PtMn3O7 (P21/m)

The starting structure is that of PbTi3O7 (P21/m), with Ti replaced by Mn, and Pb replaced by Pt.

VASP relaxed the atoms and the lattice in PBE+U, with PBE PAW potentials (O, Mn_pv, Pt), a 520 eV cutoff, Gaussian smearing of 0.05 eV, U = 3.9 eV on Mn d and 4×6×2 k-points along the computed cell's own vectors. r2SCAN was run once at that geometry, with no U, from the same starting spins. The spins are collinear and spin–orbit coupling is left out, so no moment has an orbital part. An atom's moment is the part within a sphere round it, so the atoms' moments needn't add up to the cell's. In a test, such moments on V to Ni lay typically 0.2 to 0.4 μB from measured ordered moments. In a test, a search of spin orders like the one below ended with antiparallel spins for three in four known antiferromagnets, and with parallel ones for seven in eight ferromagnets.

Computing times, on virtual CPUs of a shared Intel Xeon server
Method | k-points | Work | Runs | Total CPU time
PBE+U (VASP) | 4×6×2 | 1 cell of 22 atoms, relaxed | 8 | 3.2 h
r2SCAN (VASP) | 4×6×2 | 1 cell of 22 atoms, fixed geometry | 1 | 54 min
A total includes any relaxation, mostly from another method's geometry, and further runs for band edges, spin states, other properties or references, whose cells and meshes can differ.

A machine-learned potential finds that the relaxed structure, once disturbed, distorts and gains about 87 meV per atom or more. In a metal, r2SCAN tends to overstate moments. The PBE+U formation energy is against the pure elements, each relaxed by the same method but with no U on Mn. It includes the fitted corrections of Wang et al. (2021) that the Materials Project uses: −0.687 eV for each O and −1.668 eV for each Mn. In a test on known compounds, such values lay typically 0.05 eV per atom from measured enthalpies, and over 0.18 in one case of ten. It doesn't show whether the crystal is stable against other compounds.

The crystal is monoclinic (P21/m). Its 22-atom cell in JSON:
{"lattice_angstrom": [[6.444, 0.0, 0.1614], [0.0, 3.6427, 0.0], [-1.2257, 0.0, 10.5757]], "species": ["O", "O", "O", "O", "O", "O", "O", "O", "O", "O", "O", "O", "O", "O", "Mn", "Mn", "Mn", "Mn", "Mn", "Mn", "Pt", "Pt"], "fractional": [[0.4643, 0.75, 0.0742], [0.5357, 0.25, 0.9258], [0.7962, 0.75, 0.4021], [0.2038, 0.25, 0.5979], [0.3563, 0.75, 0.4778], [0.6437, 0.25, 0.5222], [0.8767, 0.75, 0.9331], [0.1233, 0.25, 0.0669], [0.9187, 0.75, 0.6662], [0.0813, 0.25, 0.3338], [0.5135, 0.75, 0.7086], [0.4865, 0.25, 0.2914], [0.2006, 0.75, 0.8345], [0.7994, 0.25, 0.1655], [0.5313, 0.75, 0.8916], [0.4687, 0.25, 0.1084], [0.6746, 0.75, 0.5666], [0.3254, 0.25, 0.4334], [0.2172, 0.75, 0.6486], [0.7828, 0.25, 0.3514], [0.9689, 0.75, 0.1273], [0.0311, 0.25, 0.8727]]}

Spin moments in μB, in the same order of atoms:
PBE+U: −0.07 −0.07 −0.12 −0.12 −0.14 −0.14 −0.08 −0.08 −0.17 −0.17 −0.11 −0.11 −0.18 −0.18 3.75 3.75 3.35 3.35 3.55 3.55 −0.23 −0.23
r2SCAN: 0.01 0.01 −0.01 −0.01 −0.05 −0.05 −0.12 −0.12 −0.04 −0.04 −0.02 −0.02 −0.14 −0.14 3.52 3.52 3.04 3.04 3.25 3.25 −0.39 −0.39

Property | Method and value
Net spin moment of the 22-atom cell | PBE+U gives 19.42 μB, r2SCAN gives 18.63 μB
Formation energy | PBE+U gives −1.418 eV/atom
Volume | PBE+U gives 11.32 Å³ per atom

In PBE+U the state given has parallel spins, and no gap or one of under 0.1 eV. Its spins started with sizes of 5 μB on Mn. The crystal was first relaxed from a start with parallel spins, and two other patterns of signs were then tried at that geometry. The first state is the one given. The nearest other had antiparallel spins that cancel, and lay 70 meV per atom of Mn above it. An order that wasn't tried may lie lower. The relaxation kept the symmetry of the atoms and their starting spins. Any distortions of under 0.02 Å were then averaged out. r2SCAN reached another spin state than PBE+U did.